Relaxed structures: In3AlN4

In In3AlN4, every N atom was replaced by P, As or Sb. Each began in the structure of In3AlN4, and the atoms and the lattice relaxed within its symmetry.

In3AlSb4 (P3m1), relaxed in PBEsol (VASP):
{"group": "P3m1", "cell": {"a": 4.534, "c": 14.938}, "sites": [["Al", "1b", "1/3", "2/3", 0.5006], ["In", "1b", "1/3", "2/3", 0.0019], ["In", "1c", "2/3", "1/3", 0.2573], ["In", "1c", "2/3", "1/3", 0.7469], ["Sb", "1b", "1/3", "2/3", 0.1907], ["Sb", "1b", "1/3", "2/3", 0.6801], ["Sb", "1c", "2/3", "1/3", 0.4469], ["Sb", "1c", "2/3", "1/3", 0.9357]]}
